Computed properties of Sr2CdWS6 (I4/m)

The starting structure is that of Sr2ZnMoO6 (I4/m), with Mo replaced by W and Zn replaced by Cd and O replaced by S.

Method
The geometry is from PBEsol (Quantum ESPRESSO, 50 Ry cutoff) under symmetry constraints. Values from the machine-learned potential PET-OMat-S follow a separate relaxation.

Computing times, on virtual CPUs of a shared AMD EPYC server
Method | k-points | One run
PBEsol (Quantum ESPRESSO) | 7×7×7 | 3.6 min on 8 CPUs
PET-OMat-S | n/a | under 1 s on 1 CPU
One run is the wall time to compute the 10-atom cell from scratch, at fixed geometry with those k-points, plus any analysis of its bands, orbitals and charges, which differs between methods.

A machine-learned potential finds that this structure, once disturbed, distorts and gains at least 81 meV per atom. The formation energy's elemental references include the S8 molecule. The density of states is a broadened average over interpolated bands, and can be 20% or more from the value at the Fermi level itself.

Structure
data_Sr2CdWS6
_symmetry_space_group_name_H-M 'I4/m'
_symmetry_Int_Tables_number 87
_cell_length_a 6.59
_cell_length_b 6.59
_cell_length_c 10.271
_cell_angle_alpha 90
_cell_angle_beta 90
_cell_angle_gamma 90
loop_
_atom_site_label
_atom_site_fract_x
_atom_site_fract_y
_atom_site_fract_z
S1 0.1546 0.3221 0
S2 0 0 0.2348
Sr1 0 0.5 0.25
Cd1 0 0 0.5
W1 0 0 0

Properties
Property | PBEsol | PET-OMat-S
Formation energy (eV/atom) | −1.027 | −0.987
Volume per atom (Å³) | 22.31 | 23.34
Density of states at E_F (states/eV per atom) | 0.22 | n/a

It has no band gap in PBEsol, and the states at the Fermi level are mainly S p and W d.

Stability
At 0 K, PET-OMat-S finds it unstable, with imaginary vibration at the zone centre (down to 81i cm⁻¹).